Ca2OsGaO6 (Fm-3m)

Ca2OsGaO6 was derived from Sr2OsGaO6 (Fm-3m) by replacing Sr by Ca.

We optimised the atoms and lattice with plane-wave r2SCAN in our DFT code, keeping the symmetry. We then ran the hybrid HSEsol (our DFT code) on the result. For comparison we relaxed it with PBEsol (our DFT code) and the machine-learned potential MACE-MPA-0.

Computing times, on virtual CPUs of a shared Intel Xeon (Granite Rapids) server
Method | k-points | One run
r2SCAN (our DFT code) | 7×7×7 | 37 s on 1 CPU
r2SCAN (VASP) | 7×7×7 | not given
PBEsol (our DFT code) | 7×7×7 | 23 s on 1 CPU
r2SCAN+D3(BJ) (our DFT code) | 7×7×7 | 1.8 min on 1 CPU
HSEsol (our DFT code) | 4×4×4 | 72 s on 4 CPUs
MACE-MPA-0 | n/a | under 1 s on 1 CPU
One run is the wall time to compute the 10-atom cell from scratch, at fixed geometry with those k-points, plus any analysis of its bands, orbitals and charges, which differs between methods.

A machine-learned potential finds that this structure, once disturbed, distorts and gains at least 87 meV per atom. Spin-orbit coupling is left out of the properties listed below, though the crystal holds Os. The density of states is a broadened average over interpolated bands, and can be 20% or more from the value at the Fermi level itself. Bulk Ca2OsGaO6 was computed with parallel spins. At its relaxed geometry under PBEsol, the lower of two antiparallel starts ends about 145 meV per magnetic atom lower, so the moment, gap and stability given are not the ground state's. That test may not hold for r2SCAN, which finds much larger moments.

Cubic, Fm-3m (No. 225), with a = 7.721 Å
O 24e (0, 0, 0.251)
Ga 4b (0, 0, 1/2)
Ca 8c (1/4, 1/4, 1/4)
Os 4a (0, 0, 0)

Band gap (eV): r2SCAN gives 0.69, HSEsol gives 1.79, PBEsol gives 0.00
Formation energy (eV/atom): r2SCAN gives −2.208, PBEsol gives −2.019, MACE-MPA-0 gives −2.087
Spin moment per atom (μB): r2SCAN gives 0.30, HSEsol gives 0.30, PBEsol gives 0.25
Volume per atom (Å³): r2SCAN gives 11.51, PBEsol gives 11.43, MACE-MPA-0 gives 11.94
Bulk modulus (GPa): PBEsol gives 178, MACE-MPA-0 gives 164
Density of states at E_F (states/eV per atom): PBEsol gives 0.33
Shear modulus (GPa): PBEsol gives 81, MACE-MPA-0 gives 61

In r2SCAN the valence edge is mainly Os d and O p; the conduction edge is mainly Os d.

At 0 K, PBEsol finds it unstable in this magnetic order.